Crystal record: Cu4TiTeS3 (Cm)

This crystal was built from Cu4TiS4 (I-42m) by replacing 25% of the S by Te in an ordered pattern.

The DFT code relaxed the cell in HSE06, with the DFT code's soft PAW datasets, plane waves to 420 eV, Gaussian smearing of 0.02 eV, and energies, forces and stresses corrected to twice the k-points along each axis by r2SCAN's change. A copy was also relaxed with r2SCAN, the machine-learned potential PET-OMAD-S and PBEsol.

Computing times, on virtual CPUs of a shared AMD EPYC server
Method | k-points | One run
HSE06 | 3×3×3 | 78 s on 1 CPU
PBEsol | 6×6×6 | 87 s on 1 CPU
r2SCAN | 6×6×6 | 2.1 min on 1 CPU
PET-OMAD-S | n/a | under 1 s on 1 CPU
One run is the wall time to compute the 9-atom cell from scratch, at fixed geometry with those k-points, plus any analysis of its bands, orbitals and charges, which differs between methods. Semilocal runs correct the energies, forces and stresses of HSE06 for a coarse k-mesh, and a single run's time leaves them out.

Spin-orbit coupling is left out of the properties listed below, though the crystal holds Te. The formation energy's elemental references include the S8 molecule. The HSE06 k-mesh is coarse, which can put its gap about 0.05 eV off.

data_Cu4TiTeS3
_symmetry_space_group_name_H-M 'Cm'
_symmetry_Int_Tables_number 8
_cell_length_a 8.007
_cell_length_b 7.827
_cell_length_c 6.744
_cell_angle_alpha 90
_cell_angle_beta 124.92
_cell_angle_gamma 90
loop_
_atom_site_label
_atom_site_fract_x
_atom_site_fract_y
_atom_site_fract_z
Te1 0.6118 0 0.7318
S1 0.1229 0.2385 0.2432
S2 0.1239 0 0.7658
Ti1 0.0066 0 0.0018
Cu1 0.2695 0.2406 0.02
Cu2 0.7661 0 0.483
Cu3 0.2068 0 0.4911

At 0 K, HSE06 finds no imaginary vibration at the zone centre. Its HSE06 energy of mixing from Cu4TiS4 and Cu4TiTe4 in the I-42m structure is +17 meV/atom.

Property | HSE06 | r2SCAN | PET-OMAD-S | PBEsol
Band gap (eV) | 1.97 | 1.26 | n/a | 1.05
Formation energy (eV/atom) | −0.670 | −0.631 | −0.537 | −0.539
Volume per atom (Å³) | 19.25 | 18.69 | 18.05 | 18.06
Mean static permittivity | n/a | n/a | n/a | 12.2
Bulk modulus (GPa) | n/a | n/a | 78 | 82
Harmonic-mean electron mass (m_e) | n/a | 0.685 | n/a | 0.651

In HSE06 the gap is indirect.